Trigonal K4BiPCl12 from first principles

This crystal was derived from K4BiVCl12 (R-3m; itself made from Cs2TiCl6 by substitution) by replacing V by P.

Structure relaxed by PBEsol in the program VASP. Also run on that structure: r2SCAN (VASP). Relaxed separately: the machine-learned potential MACE-MPA-0.

Computing times, on virtual CPUs of a shared server
Method | k-points | One run
PBEsol (VASP) | 4×4×4 | 3.6 min on 6 CPUs
r2SCAN (VASP) | 4×4×4 | 2.9 min on 12 CPUs
MACE-MPA-0 | n/a | under 1 s on 1 CPU
One run is the wall time to compute the 18-atom cell from scratch, at fixed geometry with those k-points, plus any analysis of its bands, orbitals and charges, which differs between methods.

A machine-learned potential finds that this structure, once disturbed, distorts and gains at least 19 meV per atom. Spin-orbit coupling is left out of the properties listed below, though the crystal holds Bi. The formation energy's elemental references include orthorhombic P. In PBEsol, the valence edge lies off the points of symmetry and was only roughly located, which at times puts the hole mass 10% or more off.

Property | Method and value
Band gap (eV) | PBEsol gives 0.74, r2SCAN gives 0.93
Formation energy (eV/atom) | PBEsol gives −1.337, MACE-MPA-0 gives −1.418
Volume per atom (Å³) | PBEsol gives 27.91, MACE-MPA-0 gives 31.34
Harmonic-mean electron mass (m_e) | PBEsol gives 1.315
Harmonic-mean hole mass (m_e) | PBEsol gives 1.98

In PBEsol the gap is indirect; the valence edge is mainly Cl p; the conduction edge is mainly Cl p and P s.

At 0 K, MACE-MPA-0 finds it unstable, with imaginary vibration at the zone centre (down to 55i cm⁻¹).

data_K4BiPCl12
_symmetry_space_group_name_H-M 'R-3m'
_symmetry_Int_Tables_number 166
_cell_length_a 7.206
_cell_length_b 7.206
_cell_length_c 33.513
_cell_angle_alpha 90
_cell_angle_beta 90
_cell_angle_gamma 120
loop_
_atom_site_label
_atom_site_fract_x
_atom_site_fract_y
_atom_site_fract_z
Cl1 0.5057 0.0114 0.1191
Cl2 0.2819 0.141 0.0374
K1 0 0 0.1372
K2 0 0 0.3832
P1 0 0 0
Bi1 0 0 0.5

Bi has 6 Cl at 2.68 Å; P has 6 Cl at 2.16 Å.